Relaxed structures: In2SbAs

A uniaxial stress strained In2SbAs along [110]. Positive strain is tensile. Indices refer to the conventional cell of the ordered crystal (P-4m2). On the cubic axes of the simpler crystal in which Sb and As aren't told apart, [110] is of the type <100>. The atoms and the rest of the lattice relaxed, so that the only stress is the imposed one.

In2SbAs (P-4m2), relaxed in r2SCAN (VASP):
{"group": "P-4m2", "cell": {"a": 4.493, "c": 12.614}, "sites": [["As", "2g", 0, 0.5, 0.6159], ["In", "1b", 0.5, 0.5, 0], ["In", "1c", 0.5, 0.5, 0.5], ["In", "2e", 0, 0, 0.2678], ["Sb", "2g", 0, 0.5, 0.1337]]}

In2SbAs (P-4m2), -1% uniaxial strain along [110], relaxed in r2SCAN (VASP):
{"group": "C222", "cell": {"a": 6.291, "b": 6.383, "c": 12.654}, "sites": [["As", "4k", 0.25, 0.25, 0.1159], ["In", "2b", 0, 0.5, 0], ["In", "2c", 0, 0.5, 0.5], ["In", "4i", 0, 0, 0.2322], ["Sb", "4k", 0.25, 0.25, 0.6337]]}

In2SbAs (P-4m2), -1% uniaxial strain along [110], relaxed in PBEsol (VASP):
{"group": "C222", "cell": {"a": 6.27, "b": 6.361, "c": 12.57}, "sites": [["As", "4k", 0.25, 0.25, 0.1161], ["In", "2b", 0, 0.5, 0], ["In", "2c", 0, 0.5, 0.5], ["In", "4i", 0, 0, 0.2324], ["Sb", "4k", 0.25, 0.25, 0.6336]]}

In2SbAs (P-4m2), -1% uniaxial strain along [110], relaxed in LDA (CP2K):
{"group": "C222", "cell": {"a": 6.219, "b": 6.311, "c": 12.464}, "sites": [["As", "4k", 0.25, 0.25, 0.1163], ["In", "2b", 0, 0.5, 0], ["In", "2c", 0, 0.5, 0.5], ["In", "4i", 0, 0, 0.2329], ["Sb", "4k", 0.25, 0.25, 0.6334]]}

In2SbAs (P-4m2), -0.5% uniaxial strain along [110], relaxed in r2SCAN (VASP):
{"group": "C222", "cell": {"a": 6.322, "b": 6.37, "c": 12.632}, "sites": [["As", "4k", 0.25, 0.25, 0.1159], ["In", "2b", 0, 0.5, 0], ["In", "2c", 0, 0.5, 0.5], ["In", "4i", 0, 0, 0.2322], ["Sb", "4k", 0.25, 0.25, 0.6337]]}

In2SbAs (P-4m2), -0.5% uniaxial strain along [110], relaxed in PBEsol (VASP):
{"group": "C222", "cell": {"a": 6.301, "b": 6.349, "c": 12.548}, "sites": [["As", "4k", 0.25, 0.25, 0.116], ["In", "2b", 0, 0.5, 0], ["In", "2c", 0, 0.5, 0.5], ["In", "4i", 0, 0, 0.2324], ["Sb", "4k", 0.25, 0.25, 0.6336]]}

In2SbAs (P-4m2), -0.5% uniaxial strain along [110], relaxed in LDA (CP2K):
{"group": "C222", "cell": {"a": 6.251, "b": 6.298, "c": 12.442}, "sites": [["As", "4k", 0.25, 0.25, 0.1163], ["In", "2b", 0, 0.5, 0], ["In", "2c", 0, 0.5, 0.5], ["In", "4i", 0, 0, 0.2329], ["Sb", "4k", 0.25, 0.25, 0.6334]]}

In2SbAs (P-4m2), +0.5% uniaxial strain along [110], relaxed in r2SCAN (VASP):
{"group": "C222", "cell": {"a": 6.339, "b": 6.386, "c": 12.598}, "sites": [["As", "4k", 0.25, 0.25, 0.3842], ["In", "2b", 0, 0.5, 0], ["In", "2c", 0, 0.5, 0.5], ["In", "4i", 0, 0, 0.2679], ["Sb", "4k", 0.25, 0.25, 0.8662]]}

In2SbAs (P-4m2), +0.5% uniaxial strain along [110], relaxed in PBEsol (VASP):
{"group": "C222", "cell": {"a": 6.317, "b": 6.364, "c": 12.513}, "sites": [["As", "4k", 0.25, 0.25, 0.384], ["In", "2b", 0, 0.5, 0], ["In", "2c", 0, 0.5, 0.5], ["In", "4i", 0, 0, 0.2677], ["Sb", "4k", 0.25, 0.25, 0.8664]]}

In2SbAs (P-4m2), +0.5% uniaxial strain along [110], relaxed in LDA (CP2K):
{"group": "C222", "cell": {"a": 6.266, "b": 6.313, "c": 12.408}, "sites": [["As", "4k", 0.25, 0.25, 0.3838], ["In", "2b", 0, 0.5, 0], ["In", "2c", 0, 0.5, 0.5], ["In", "4i", 0, 0, 0.2672], ["Sb", "4k", 0.25, 0.25, 0.8666]]}

In2SbAs (P-4m2), +1% uniaxial strain along [110], relaxed in r2SCAN (VASP):
{"group": "C222", "cell": {"a": 6.327, "b": 6.418, "c": 12.577}, "sites": [["As", "4k", 0.25, 0.25, 0.3842], ["In", "2b", 0, 0.5, 0], ["In", "2c", 0, 0.5, 0.5], ["In", "4i", 0, 0, 0.2679], ["Sb", "4k", 0.25, 0.25, 0.8662]]}

In2SbAs (P-4m2), +1% uniaxial strain along [110], relaxed in PBEsol (VASP):
{"group": "C222", "cell": {"a": 6.305, "b": 6.396, "c": 12.49}, "sites": [["As", "4k", 0.25, 0.25, 0.384], ["In", "2b", 0, 0.5, 0], ["In", "2c", 0, 0.5, 0.5], ["In", "4i", 0, 0, 0.2677], ["Sb", "4k", 0.25, 0.25, 0.8663]]}

In2SbAs (P-4m2), +1% uniaxial strain along [110], relaxed in LDA (CP2K):
{"group": "C222", "cell": {"a": 6.255, "b": 6.345, "c": 12.384}, "sites": [["As", "4k", 0.25, 0.25, 0.3838], ["In", "2b", 0, 0.5, 0], ["In", "2c", 0, 0.5, 0.5], ["In", "4i", 0, 0, 0.2672], ["Sb", "4k", 0.25, 0.25, 0.8665]]}

In2SbAs (P-4m2), +1% uniaxial strain along [110], other dimensions held, relaxed in r2SCAN (VASP):
{"group": "C222", "cell": {"a": 6.354, "b": 6.418, "c": 12.615}, "sites": [["As", "4k", 0.25, 0.25, 0.3842], ["In", "2b", 0, 0.5, 0], ["In", "2c", 0, 0.5, 0.5], ["In", "4i", 0, 0, 0.2678], ["Sb", "4k", 0.25, 0.25, 0.8662]]}

In2SbAs (P-4m2), +1% uniaxial strain along [110], other dimensions held, relaxed in PBEsol (VASP):
{"group": "C222", "cell": {"a": 6.333, "b": 6.396, "c": 12.53}, "sites": [["As", "4k", 0.25, 0.25, 0.384], ["In", "2b", 0, 0.5, 0], ["In", "2c", 0, 0.5, 0.5], ["In", "4i", 0, 0, 0.2676], ["Sb", "4k", 0.25, 0.25, 0.8664]]}

In2SbAs (P-4m2), +1% uniaxial strain along [110], other dimensions held, relaxed in LDA (CP2K):
{"group": "C222", "cell": {"a": 6.282, "b": 6.345, "c": 12.425}, "sites": [["As", "4k", 0.25, 0.25, 0.3838], ["In", "2b", 0, 0.5, 0], ["In", "2c", 0, 0.5, 0.5], ["In", "4i", 0, 0, 0.2672], ["Sb", "4k", 0.25, 0.25, 0.8666]]}
